Relaxed structures: MgZnSSe

Films of MgZnSSe with (11-20) faces were cut to different thicknesses. Each has the bulk's composition, and bare surfaces. Indices refer to the conventional cell of the ordered crystal (P3m1). The in-plane lattice was held at the bulk's, and all atoms relaxed.

MgZnSSe (P3m1), relaxed in PBE (GPAW):
{"group": "P3m1", "cell": {"a": 4.051, "c": 6.576}, "sites": [["Mg", "1b", "1/3", "2/3", 0.985], ["S", "1c", "2/3", "1/3", 0.8707], ["Se", "1b", "1/3", "2/3", 0.3829], ["Zn", "1c", "2/3", "1/3", 0.5115]]}

The (11-20) surface of MgZnSSe (P3m1), 4.1 Å film, relaxed in PBE (GPAW):
8
Lattice="6.5757 0 0 0 7.0172 0 0 0 15.0265" pbc="T T F"
Se 4.157 1.216 6.304
S 1.006 5.816 6.402
Mg 6.509 0.786 7.136
Zn 3.123 6.216 7.148
Zn 3.123 2.707 7.879
Mg 6.509 4.295 7.89
S 1.006 2.308 8.624
Se 4.157 4.725 8.723

The (11-20) surface of MgZnSSe (P3m1), 6.1 Å film, relaxed in PBE (GPAW):
12
Lattice="6.5757 0 0 0 7.0172 0 0 0 17.0531" pbc="T T F"
Se 4.054 1.311 6.344
S 0.921 5.736 6.424
Mg 6.497 0.847 6.804
Zn 3.078 6.215 6.914
S 0.927 2.265 8.527
Zn 3.356 2.273 8.527
Mg 0.262 4.654 8.527
Se 4.164 4.693 8.527
Zn 3.078 6.215 10.139
Mg 6.497 0.847 10.249
S 0.921 5.736 10.629
Se 4.054 1.311 10.709

The (11-20) surface of MgZnSSe (P3m1), 8.1 Å film, relaxed in PBE (GPAW):
16
Lattice="6.5757 0 0 0 7.0172 0 0 0 19.0796" pbc="T T F"
Se 4.039 1.289 6.306
S 0.911 5.775 6.403
Mg 6.439 0.829 6.934
Zn 3.049 6.233 6.991
Zn 3.309 2.317 8.408
Mg 0.209 4.641 8.417
S 0.92 2.288 8.567
Se 4.138 4.696 8.563
Se 4.138 1.187 10.517
S 0.92 5.797 10.513
Mg 0.209 1.132 10.663
Zn 3.309 5.826 10.672
Zn 3.049 2.724 12.089
Mg 6.439 4.338 12.145
S 0.911 2.266 12.677
Se 4.039 4.798 12.774
